Relaxed structures: LuGaO3

The crystal structure of LuGaO3 was changed from C2/m to P63/mmc or Pnma. The composition was held, and the atoms and the lattice relaxed within each structure's symmetry.

LuGaO3 (C2/m), unstable to distortion according to a learned potential, relaxed in r2SCAN (VASP):
{"group": "C2/m", "cell": {"a": 11.336, "b": 3.198, "c": 6.888, "beta": 104.49}, "sites": [["Ga", "4i", 0.1598, 0.5, 0.3521], ["Lu", "4i", 0.1281, 0, 0.8323], ["O", "4i", 0.0015, 0.5, 0.7853], ["O", "4i", 0.1611, 0, 0.5238], ["O", "4i", 0.2179, 0, 0.1578]]}

LuGaO3 (C2/m), unstable to distortion according to a learned potential, relaxed in PBEsol (VASP):
{"group": "C2/m", "cell": {"a": 11.295, "b": 3.195, "c": 6.87, "beta": 104.51}, "sites": [["Ga", "4i", 0.1593, 0.5, 0.3518], ["Lu", "4i", 0.1285, 0, 0.8328], ["O", "4i", 0.0023, 0.5, 0.7863], ["O", "4i", 0.1606, 0, 0.5242], ["O", "4i", 0.2183, 0, 0.1573]]}

LuGaO3 (P63/mmc), unstable to distortion according to a learned potential, relaxed in r2SCAN (VASP):
{"group": "P6_3/mmc", "cell": {"a": 3.442, "c": 11.706}, "sites": [["Ga", "2c", "1/3", "2/3", 0.25], ["Lu", "2a", 0, 0, 0], ["O", "2b", 0, 0, 0.25], ["O", "4f", "1/3", "2/3", 0.087]]}

LuGaO3 (P63/mmc), unstable to distortion according to a learned potential, relaxed in PBEsol (VASP):
{"group": "P6_3/mmc", "cell": {"a": 3.436, "c": 11.661}, "sites": [["Ga", "2c", "1/3", "2/3", 0.25], ["Lu", "2a", 0, 0, 0], ["O", "2b", 0, 0, 0.25], ["O", "4f", "1/3", "2/3", 0.0865]]}

LuGaO3 (Pnma), relaxed in r2SCAN (VASP):
{"group": "Pnma", "cell": {"a": 5.514, "b": 7.507, "c": 5.193}, "sites": [["Ga", "4b", 0, 0, 0.5], ["Lu", "4c", 0.0712, 0.75, 0.0207], ["O", "4c", 0.0416, 0.25, 0.3834], ["O", "8d", 0.1941, 0.0591, 0.8089]]}
